Relaxed structures: ZrTi2V3C6

In ZrTi2V3C6, one Ti atom in 4 was replaced by Mn or Mo. All runs used one cell of 24 atoms, in which the atoms and the lattice relaxed.

ZrTi2V3C6 (C2/m), relaxed in r2SCAN:
{"group": "C2/m", "cell": {"a": 15.788, "b": 3.041, "c": 5.279, "beta": 109.45}, "sites": [["C", "4i", 0.0851, 0.5, 0.2341], ["C", "4i", 0.0898, 0, 0.7744], ["C", "4i", 0.2495, 0, 0.2436], ["Ti", "4i", 0.1691, 0, 0.5], ["V", "2a", 0, 0, 0], ["V", "4i", 0.1692, 0.5, 0.0042], ["Zr", "2d", 0, 0.5, 0.5]]}

ZrTi2V3C6 (started in C2/m), relaxed in PBEsol (doubtful: it relaxed to a cell whose proportions differ from the given one's by over 8%):
{"group": "P-1", "cell": {"a": 3.017, "b": 5.241, "c": 7.978, "alpha": 70.92, "beta": 79.11, "gamma": 90.0}, "sites": [["C", "2i", 0.0899, 0.7749, 0.8201], ["C", "2i", 0.2496, 0.2434, 0.5009], ["C", "2i", 0.4149, 0.7661, 0.1702], ["Ti", "2i", 0.169, 0.4996, 0.6621], ["V", "1a", 0, 0, 0], ["V", "2i", 0.3304, 0.9959, 0.339], ["Zr", "1e", 0.5, 0.5, 0]]}

Mn substituting for Ti in ZrTi2V3C6 (C2/m), 1 in 4, spin-polarized, relaxed in r2SCAN:
24
Lattice="-0.0017 6.0642 0.0004 1.7524 -3.0329 -4.9822 -7.8566 -1.5138 0.0088" pbc="T T T"
V -3.487 -0.007 -4.961
V -3.43 -3.028 -4.941
V -6.035 1.525 -4.947
C -0.065 0.001 -3.851
C -5.178 -3.042 -3.805
C -5.174 0.012 -3.811
C -0.096 3.031 -3.846
C -2.597 -1.548 -3.746
C -2.592 1.548 -3.744
Ti -4.314 -1.524 -2.483
Zr 0.853 -1.523 -2.499
Ti -1.781 0 -2.488
Ti -4.303 1.527 -2.469
Zr 0.86 1.523 -2.492
Mn -1.784 3.032 -2.496
C -3.488 0 -1.214
C -0.95 1.552 -1.184
C -3.462 3.033 -1.232
C -0.955 4.514 -1.183
C -6.052 -1.523 -1.114
C -6.048 1.527 -1.113
V -2.641 1.513 -0.026
V -0.053 3.031 -0.012
V -2.642 4.55 -0.028

Mn substituting for Ti in ZrTi2V3C6 (C2/m), 1 in 4, spin-polarized, relaxed in PBEsol (doubtful: it relaxed to a cell whose proportions differ from the given one's by over 8%):
24
Lattice="-0.0015 6.0112 0.0006 1.7374 -3.0065 -4.9364 -7.786 -1.5009 0.0101" pbc="T T T"
V -3.391 -3.002 -4.893
V -3.42 -0.006 -4.914
V -5.995 1.509 -4.903
C -5.132 -3.014 -3.771
C -5.127 0.01 -3.776
C -0.064 0 -3.818
C -0.098 3.005 -3.816
C -2.567 -1.535 -3.711
C -2.564 1.534 -3.71
Ti -4.282 -1.508 -2.465
Ti -1.761 0 -2.462
Ti -4.27 1.511 -2.452
Zr 0.849 1.511 -2.466
Mn -1.795 3.006 -2.473
Zr 0.842 4.5 -2.471
C -3.455 0 -1.202
C -0.943 1.538 -1.17
C -3.43 3.007 -1.218
C -0.946 4.475 -1.167
C -5.996 -1.508 -1.099
C -5.992 1.512 -1.094
V -2.617 1.5 -0.031
V -0.043 3.005 -0.001
V -2.619 4.51 -0.033

Mo substituting for Ti in ZrTi2V3C6 (C2/m), 1 in 4, relaxed in r2SCAN:
24
Lattice="0.0002 6.0933 -0.0002 1.7599 -3.0465 -4.9733 -7.8994 -1.5236 0.0073" pbc="T T T"
V -6.127 -1.525 -4.955
V -3.482 -3.044 -4.944
V -3.434 -0.002 -4.944
C -0.056 3.048 -3.854
C -5.205 -3.044 -3.801
C -2.628 -1.517 -3.759
C -5.209 -0.002 -3.802
C -0.057 -0.001 -3.849
C -2.628 1.518 -3.76
Ti -4.351 -1.515 -2.477
Ti -1.79 -0.001 -2.487
Ti -4.357 1.516 -2.48
Zr 0.873 1.523 -2.489
Zr -7.017 3.047 -2.477
Mo -1.819 3.046 -2.482
C -3.508 0 -1.211
C -0.934 1.518 -1.162
C -3.521 3.046 -1.206
C -0.933 4.574 -1.161
C -6.084 -1.52 -1.116
C -6.085 1.519 -1.118
V -0.009 0.001 -0.006
V -2.655 1.517 -0.027
V -2.657 4.575 -0.026

Mo substituting for Ti in ZrTi2V3C6 (C2/m), 1 in 4, relaxed in PBEsol (doubtful: it relaxed to a cell whose proportions differ from the given one's by over 8%):
24
Lattice="0.0002 6.0481 0 1.7464 -3.024 -4.9365 -7.8413 -1.5123 0.0063" pbc="T T T"
V -3.45 -3.022 -4.91
V -6.085 -1.514 -4.922
V -3.414 -0.002 -4.909
C -5.167 -3.023 -3.775
C -5.169 -0.002 -3.777
C -0.058 -0.001 -3.824
C -0.057 3.025 -3.826
C -2.608 -1.506 -3.734
C -2.609 1.506 -3.735
Ti -4.321 -1.506 -2.462
Ti -1.776 -0.001 -2.466
Ti -4.326 1.506 -2.464
Zr 0.869 1.512 -2.47
Zr -6.965 3.024 -2.46
Mo -1.797 3.024 -2.464
C -3.485 0 -1.2
C -0.926 1.508 -1.153
C -3.497 3.023 -1.196
C -0.926 4.54 -1.151
C -6.037 -1.509 -1.106
C -6.038 1.509 -1.107
V -0.007 0.002 -0.004
V -2.643 1.508 -0.025
V -2.646 4.539 -0.024
